Relaxed structures: CsMg2Cd2As3

In CsMg2Cd2As3, every Cd atom was replaced by Ca, Sn, Hg or Pb. Each began in the structure of CsMg2Cd2As3, and the atoms and the lattice relaxed within its symmetry.

CsMg2Cd2As3 (Pmmm), relaxed in r2SCAN (VASP):
{"group": "Pmmm", "cell": {"a": 4.473, "b": 4.504, "c": 10.912}, "sites": [["As", "1c", 0, 0, 0.5], ["As", "2t", 0.5, 0.5, 0.2106], ["Cd", "2r", 0, 0.5, 0.3412], ["Cs", "1a", 0, 0, 0], ["Mg", "2s", 0.5, 0, 0.342]]}

CsMg2Cd2As3 (Pmmm), relaxed in PBEsol (VASP):
{"group": "Pmmm", "cell": {"a": 4.432, "b": 4.474, "c": 10.714}, "sites": [["As", "1c", 0, 0, 0.5], ["As", "2t", 0.5, 0.5, 0.2032], ["Cd", "2r", 0, 0.5, 0.3389], ["Cs", "1a", 0, 0, 0], ["Mg", "2s", 0.5, 0, 0.3395]]}

CsMg2Ca2As3 (Pmmm), relaxed in PBEsol (VASP):
{"group": "Pmmm", "cell": {"a": 4.552, "b": 4.943, "c": 10.889}, "sites": [["As", "1c", 0, 0, 0.5], ["As", "2t", 0.5, 0.5, 0.2127], ["Ca", "2s", 0.5, 0, 0.3349], ["Cs", "1a", 0, 0, 0], ["Mg", "2r", 0, 0.5, 0.3414]]}

CsMg2Sn2As3 (Pmmm), unstable to distortion according to a learned potential, relaxed in PBEsol (VASP):
{"group": "Pmmm", "cell": {"a": 4.521, "b": 4.745, "c": 10.759}, "sites": [["As", "1c", 0, 0, 0.5], ["As", "2t", 0.5, 0.5, 0.1999], ["Cs", "1a", 0, 0, 0], ["Mg", "2r", 0, 0.5, 0.3365], ["Sn", "2s", 0.5, 0, 0.3306]]}

CsMg2Hg2As3 (Pmmm), relaxed in PBEsol (VASP):
{"group": "Pmmm", "cell": {"a": 4.432, "b": 4.448, "c": 10.751}, "sites": [["As", "1c", 0, 0, 0.5], ["As", "2t", 0.5, 0.5, 0.1974], ["Cs", "1a", 0, 0, 0], ["Hg", "2r", 0, 0.5, 0.3321], ["Mg", "2s", 0.5, 0, 0.3407]]}

CsMg2Pb2As3 (Pmmm), unstable to distortion according to a learned potential, relaxed in PBEsol (VASP):
{"group": "Pmmm", "cell": {"a": 4.494, "b": 4.977, "c": 10.869}, "sites": [["As", "1c", 0, 0, 0.5], ["As", "2t", 0.5, 0.5, 0.1983], ["Cs", "1a", 0, 0, 0], ["Mg", "2r", 0, 0.5, 0.3352], ["Pb", "2s", 0.5, 0, 0.3244]]}

CsMg2Pb2As3 (Pmmm), held on the lattice of CsMg2Cd2As3, relaxed in r2SCAN (VASP):
{"group": "Pmmm", "cell": {"a": 4.474, "b": 4.505, "c": 10.906}, "sites": [["As", "1c", 0, 0, 0.5], ["As", "2t", 0.5, 0.5, 0.1795], ["Cs", "1a", 0, 0, 0], ["Mg", "2s", 0.5, 0, 0.3224], ["Pb", "2r", 0, 0.5, 0.3305]]}

CsMg2Pb2As3 (Pmmm), held on the lattice of CsMg2Cd2As3, relaxed in PBEsol (VASP):
{"group": "Pmmm", "cell": {"a": 4.434, "b": 4.476, "c": 10.703}, "sites": [["As", "1c", 0, 0, 0.5], ["As", "2t", 0.5, 0.5, 0.1698], ["Cs", "1a", 0, 0, 0], ["Mg", "2s", 0.5, 0, 0.319], ["Pb", "2r", 0, 0.5, 0.3276]]}
